Relaxed structures: Li2MnF5

One point defect at a time was put into Li2MnF5: F vacancy (next to 2 Li and 2 Mn); F vacancy (next to 3 Li and 1 Mn); Mn vacancy. The perfect cell has 32 atoms. Its lattice was held, and the atoms relaxed.

Li2MnF5 (C2/c), spin-polarized, relaxed in r2SCAN:
{"group": "C2/c", "cell": {"a": 9.916, "b": 4.945, "c": 7.379, "beta": 112.29}, "sites": [["F", "4e", 0, 0.2132, 0.75], ["F", "8f", 0.0852, 0.3122, 0.4533], ["F", "8f", 0.18, 0.1487, 0.1476], ["Li", "8f", 0.1336, 0.4914, 0.239], ["Mn", "4a", 0, 0, 0]]}

Li2MnF5 (C2/c), spin-polarized, relaxed in r2SCAN+rVV10:
{"group": "C2/c", "cell": {"a": 9.822, "b": 4.929, "c": 7.329, "beta": 112.11}, "sites": [["F", "4e", 0, 0.213, 0.75], ["F", "8f", 0.086, 0.3136, 0.4529], ["F", "8f", 0.1811, 0.1496, 0.147], ["Li", "8f", 0.1329, 0.4914, 0.2363], ["Mn", "4a", 0, 0, 0]]}

A neutral F vacancy (next to 2 Li and 2 Mn) in Li2MnF5 (C2/c), 32-atom cell, spin-polarized, relaxed in r2SCAN:
31
Lattice="4.9582 -2.4723 -0.0106 -2.1736 -2.4723 -6.8223 2.7846 4.9447 -6.8329" pbc="T T T"
F 4.885 -1.036 -11.961
F 2.78 0.64 -11.221
F 5.17 1.541 -10.639
Mn 4.216 -0.023 -10.247
F 3.23 -1.514 -9.803
F 0.636 1.771 -9.205
Li 4.873 2.553 -8.761
Li -0.116 0.068 -8.627
F 3.514 1.063 -8.558
Li 2.192 2.59 -8.546
Li 2.07 -2.395 -8.421
F 6.332 1.77 -7.878
F 1.348 -0.728 -7.732
F 3.716 3.429 -7.317
F 3.695 -1.566 -7.025
Mn 2.826 0.099 -6.907
Mn 7.708 2.454 -6.85
F 1.821 1.627 -6.501
F 1.826 -3.39 -6.403
F -0.749 -1.849 -5.861
F 4.141 0.755 -5.743
Li 3.609 -2.672 -5.323
Li 5.689 -0.075 -5.094
Li 3.383 2.377 -5.076
Li 0.608 -2.686 -4.933
F 4.937 -1.72 -4.553
F 2.364 1.697 -3.675
F 0.44 -1.671 -3.267
Mn 1.321 0.093 -3.297
F 2.856 -0.775 -2.463
F 0.657 1.103 -1.651

A neutral F vacancy (next to 2 Li and 2 Mn) in Li2MnF5 (C2/c), 32-atom cell, spin-polarized, relaxed in PBEsol:
31
Lattice="5.0026 -2.4736 -0.0233 -2.1755 -2.4736 -6.8353 2.827 4.9473 -6.8587" pbc="T T T"
F 4.951 -1.05 -12.006
F 2.821 0.64 -11.27
F 5.206 1.595 -10.691
Mn 4.278 -0.018 -10.289
F 3.305 -1.551 -9.842
F 0.677 1.771 -9.235
Li 4.921 2.548 -8.75
Li -0.105 0.109 -8.602
F 3.554 1.054 -8.589
Li 2.122 -2.403 -8.45
Li 2.205 2.597 -8.518
F 6.408 1.779 -7.927
F 1.403 -0.729 -7.784
F 3.765 3.39 -7.321
F 3.762 -1.552 -7.049
Mn 2.867 0.09 -6.944
Mn 7.808 2.458 -6.88
F 1.843 1.596 -6.534
F 1.893 -3.342 -6.447
F -0.713 -1.835 -5.861
F 4.165 0.732 -5.765
Li 3.637 -2.701 -5.298
Li 5.753 -0.047 -5.125
Li 3.433 2.395 -5.141
Li 0.662 -2.722 -5.005
F 5.023 -1.735 -4.527
F 2.372 1.616 -3.726
F 0.472 -1.584 -3.264
Mn 1.35 0.09 -3.331
F 2.83 -0.732 -2.496
F 0.683 1.073 -1.689

A neutral F vacancy (next to 2 Li and 2 Mn) in Li2MnF5 (C2/c), 32-atom cell, spin-polarized, relaxed in r2SCAN+rVV10:
31
Lattice="4.911 -2.4643 -0.0053 -2.1601 -2.4643 -6.7874 2.7509 4.9287 -6.7927" pbc="T T T"
F 4.823 -1.025 -11.891
F 2.73 0.649 -11.156
F 5.117 1.543 -10.579
Mn 4.159 -0.022 -10.186
F 3.17 -1.517 -9.756
F 0.622 1.758 -9.155
Li 4.815 2.542 -8.719
Li -0.127 0.067 -8.582
F 3.468 1.055 -8.505
Li 2.155 2.572 -8.469
Li 2.041 -2.391 -8.352
F 6.259 1.757 -7.827
F 1.307 -0.738 -7.677
F 3.691 3.407 -7.256
F 3.662 -1.571 -6.993
Mn 2.786 0.091 -6.857
Mn 7.633 2.447 -6.807
F 1.788 1.632 -6.469
F 1.796 -3.368 -6.375
F -0.736 -1.833 -5.832
F 4.109 0.758 -5.709
Li 3.56 -2.659 -5.294
Li 3.346 2.379 -5.082
Li 5.629 -0.064 -5.024
Li 0.608 -2.671 -4.903
F 4.876 -1.711 -4.52
F 2.345 1.698 -3.663
Mn 1.317 0.088 -3.294
F 0.429 -1.665 -3.237
F 2.841 -0.779 -2.458
F 0.656 1.092 -1.65

A neutral F vacancy (next to 3 Li and 1 Mn) in Li2MnF5 (C2/c), 32-atom cell, spin-polarized, relaxed in r2SCAN:
31
Lattice="4.9582 -2.4723 -0.0106 -2.1736 -2.4723 -6.8223 2.7846 4.9447 -6.8329" pbc="T T T"
F 4.911 -1.17 -11.958
F 2.866 0.684 -11.268
F 5.217 1.469 -10.536
Mn 4.217 -0.058 -10.23
F 3.221 -1.57 -9.918
F 3.14 3.154 -9.927
F 0.608 1.616 -9.225
Li 4.861 2.514 -8.745
Li 2.118 -2.469 -8.511
F 3.543 0.954 -8.493
Li 2.136 2.48 -8.522
Li -0.142 0.126 -8.268
F 1.409 -0.782 -7.862
F 6.373 1.74 -7.838
F 3.781 3.45 -7.198
F 3.754 -1.497 -7.028
Mn 2.777 -4.904 -6.845
Mn 2.706 0.013 -6.807
F 1.704 1.556 -6.642
F 1.791 -3.4 -6.495
F -0.82 -1.721 -5.8
F 3.99 0.842 -5.737
Li 3.636 2.644 -5.498
Li 5.584 0.01 -5.277
Li 3.469 -2.433 -5.114
F 2.027 -1.034 -5.112
Li 0.693 -2.479 -4.916
F 4.994 -1.551 -4.519
Mn 1.308 -0.044 -3.364
F 2.871 -0.796 -2.42
F 0.789 1.123 -1.679

A neutral F vacancy (next to 3 Li and 1 Mn) in Li2MnF5 (C2/c), 32-atom cell, spin-polarized, relaxed in PBEsol:
31
Lattice="5.0026 -2.4736 -0.0233 -2.1755 -2.4736 -6.8353 2.827 4.9473 -6.8587" pbc="T T T"
F 4.985 -1.173 -12.002
F 2.932 0.684 -11.307
F 5.276 1.467 -10.578
Mn 4.277 -0.057 -10.269
F 3.28 -1.56 -9.951
F 0.619 1.628 -9.249
Li 4.921 2.506 -8.77
Li 2.154 -2.466 -8.553
Li 2.175 2.474 -8.552
F 3.599 0.959 -8.526
Li -0.118 0.127 -8.271
F 1.447 -0.785 -7.89
F 6.47 1.753 -7.886
F 3.829 3.459 -7.22
F 3.8 -1.517 -7.033
Mn 2.823 -4.91 -6.871
Mn 2.754 0.015 -6.835
F 1.741 1.565 -6.669
F 1.84 -3.409 -6.534
F -0.821 -1.726 -5.818
F 4.045 0.84 -5.755
Li 3.672 2.642 -5.51
Li 5.656 0.007 -5.326
Li 3.516 -2.429 -5.148
F 2.052 -1.02 -5.101
Li 0.712 -2.483 -4.934
F 5.072 -1.568 -4.522
Mn 1.325 -0.054 -3.378
F 0.367 -1.778 -3.105
F 2.868 -0.777 -2.441
F 0.806 1.104 -1.724

A neutral F vacancy (next to 3 Li and 1 Mn) in Li2MnF5 (C2/c), 32-atom cell, spin-polarized, relaxed in r2SCAN+rVV10:
31
Lattice="4.911 -2.4643 -0.0053 -2.1601 -2.4643 -6.7874 2.7509 4.9287 -6.7927" pbc="T T T"
F 4.854 -1.163 -11.888
F 2.812 0.683 -11.196
F 5.163 1.474 -10.481
Mn 4.17 -0.056 -10.17
F 3.184 -1.576 -9.855
F 3.094 3.144 -9.866
F 0.613 1.611 -9.182
Li 4.803 2.507 -8.702
Li 2.111 2.477 -8.453
Li 2.088 -2.459 -8.434
F 3.506 0.952 -8.441
Li -0.157 0.13 -8.257
F 1.374 -0.778 -7.821
F 6.287 1.727 -7.781
F 3.744 3.434 -7.164
F 3.712 -1.499 -6.996
Mn 2.741 -4.888 -6.806
Mn 2.669 0.013 -6.766
F 1.677 1.563 -6.598
F 1.753 -3.383 -6.456
F -0.809 -1.711 -5.773
F 3.952 0.839 -5.697
Li 3.592 2.629 -5.472
Li 5.528 0.013 -5.222
Li 3.431 -2.43 -5.095
F 2.001 -1.037 -5.086
Li 0.681 -2.476 -4.883
F 4.935 -1.545 -4.49
Mn 1.299 -0.041 -3.346
F 2.858 -0.801 -2.409
F 0.779 1.117 -1.667

A neutral Mn vacancy in Li2MnF5 (C2/c), 32-atom cell, spin-polarized, relaxed in r2SCAN:
{"group": "P-1", "cell": {"a": 5.54, "b": 7.575, "c": 8.882, "alpha": 114.91, "beta": 91.93, "gamma": 96.28}, "sites": [["F", "2i", 0.011, 0.1621, 0.8166], ["F", "2i", 0.0686, 0.559, 0.2675], ["F", "2i", 0.1785, 0.2626, 0.4219], ["F", "2i", 0.1964, 0.8784, 0.9129], ["F", "2i", 0.2411, 0.5736, 0.0203], ["F", "2i", 0.2686, 0.9269, 0.4451], ["F", "2i", 0.3065, 0.6988, 0.6056], ["F", "2i", 0.3721, 0.2223, 0.0978], ["F", "2i", 0.4552, 0.9397, 0.1843], ["F", "2i", 0.4736, 0.3282, 0.711], ["Li", "2i", 0.0749, 0.3096, 0.0585], ["Li", "2i", 0.0991, 0.8768, 0.6761], ["Li", "2i", 0.22, 0.4747, 0.6129], ["Li", "2i", 0.4511, 0.1822, 0.4541], ["Mn", "1d", 0.5, 0, 0], ["Mn", "2i", 0.2536, 0.7433, 0.2328]]}

A neutral Mn vacancy in Li2MnF5 (C2/c), 32-atom cell, spin-polarized, relaxed in PBEsol:
{"group": "P-1", "cell": {"a": 5.581, "b": 7.588, "c": 8.917, "alpha": 114.91, "beta": 92.38, "gamma": 96.24}, "sites": [["F", "2i", 0.0079, 0.1608, 0.8181], ["F", "2i", 0.0715, 0.5603, 0.2658], ["F", "2i", 0.185, 0.2648, 0.4243], ["F", "2i", 0.198, 0.8785, 0.9131], ["F", "2i", 0.2394, 0.5739, 0.0186], ["F", "2i", 0.2717, 0.9265, 0.4417], ["F", "2i", 0.2986, 0.7008, 0.6067], ["F", "2i", 0.3733, 0.2217, 0.0982], ["F", "2i", 0.4567, 0.9393, 0.183], ["F", "2i", 0.4746, 0.3291, 0.7136], ["Li", "2i", 0.0766, 0.3098, 0.058], ["Li", "2i", 0.0904, 0.8759, 0.6766], ["Li", "2i", 0.218, 0.476, 0.6145], ["Li", "2i", 0.4579, 0.1842, 0.4537], ["Mn", "1d", 0.5, 0, 0], ["Mn", "2i", 0.2554, 0.7438, 0.2305]]}

A neutral Mn vacancy in Li2MnF5 (C2/c), 32-atom cell, spin-polarized, relaxed in r2SCAN+rVV10:
{"group": "P-1", "cell": {"a": 5.495, "b": 7.537, "c": 8.832, "alpha": 114.89, "beta": 91.65, "gamma": 96.24}, "sites": [["F", "2i", 0.0142, 0.1632, 0.8149], ["F", "2i", 0.0683, 0.5564, 0.2686], ["F", "2i", 0.1745, 0.2616, 0.4206], ["F", "2i", 0.1939, 0.8797, 0.9139], ["F", "2i", 0.2421, 0.573, 0.0201], ["F", "2i", 0.2666, 0.9266, 0.4476], ["F", "2i", 0.3121, 0.6989, 0.6065], ["F", "2i", 0.3732, 0.2245, 0.0982], ["F", "2i", 0.455, 0.9403, 0.1858], ["F", "2i", 0.4707, 0.3287, 0.7105], ["Li", "2i", 0.0732, 0.3087, 0.0586], ["Li", "2i", 0.1043, 0.879, 0.6746], ["Li", "2i", 0.223, 0.4742, 0.6125], ["Li", "2i", 0.4467, 0.1794, 0.4533], ["Mn", "1d", 0.5, 0, 0], ["Mn", "2i", 0.2532, 0.7422, 0.2338]]}
